Crystal record: SrPb3O4 (I4mm)

SrPb3O4 was built from PbO (P4/nmm) by replacing 25% of the Pb by Sr in an ordered pattern.

Our DFT code relaxed the cell in r2SCAN+rVV10, with our DFT code's soft PAW datasets, plane waves to 500 eV, Gaussian smearing of 0.02 eV. That geometry also served for the hybrid HSE06 (VASP). A copy was also relaxed with rVV10 (our DFT code).

Computing times, on virtual CPUs of a shared Intel Xeon server
Method | k-points | One run
r2SCAN+rVV10 (our DFT code) | 5×5×5 | 69 s on 1 CPU
r2SCAN+rVV10 (VASP) | 5×5×5 | not given
rVV10 (our DFT code) | 5×5×5 | 35 s on 1 CPU
SCAN (VASP) | 5×5×5 | not given
HSE06 (VASP) | 3×3×3 | not given
One run is the wall time to compute the 8-atom cell from scratch, at fixed geometry with those k-points, plus any analysis of its bands, orbitals and charges, which differs between methods. Semilocal runs correct the energies, forces and stresses of HSE06 (VASP) for a coarse k-mesh, and a single run's time leaves them out.

Spin-orbit coupling is left out of the properties listed below, though the crystal holds Pb. The HSE06 k-mesh is coarse, which can put its gap about 0.05 eV off.

The crystal is tetragonal, I4mm (No. 107), with a = 5.829 Å, c = 9.022 Å. Its sites are O 8c (0.242, 0.242, 0.248); Sr 2a (0, 0, 0.875); Pb 2a (0, 0, 0.375), 4b (0, 1/2, 0.130). Sr has 4 O at 2.41 Å; Pb has 4 O at 2.30 to 2.32 Å.

Property | r2SCAN+rVV10 | HSE06 | rVV10
Band gap (eV) | 2.23 | 2.72 | 1.64
Formation energy (eV/atom) | −1.642 | n/a | −1.597
Volume per atom (Å³) | 19.16 | n/a | 19.90
Harmonic-mean electron mass (m_e) | 0.431 | 0.408 | 0.455
Harmonic-mean hole mass (m_e) | n/a | n/a | 1.59

In r2SCAN+rVV10 the valence edge is mainly O p; the conduction edge is mainly Pb p. Local-orbital LDA in the program SIESTA disagrees on the harmonic-mean hole mass, giving 0.79 m_e.

At 0 K, r2SCAN+rVV10 finds no imaginary vibration at the zone centre, though rVV10 finds it unstable against strain.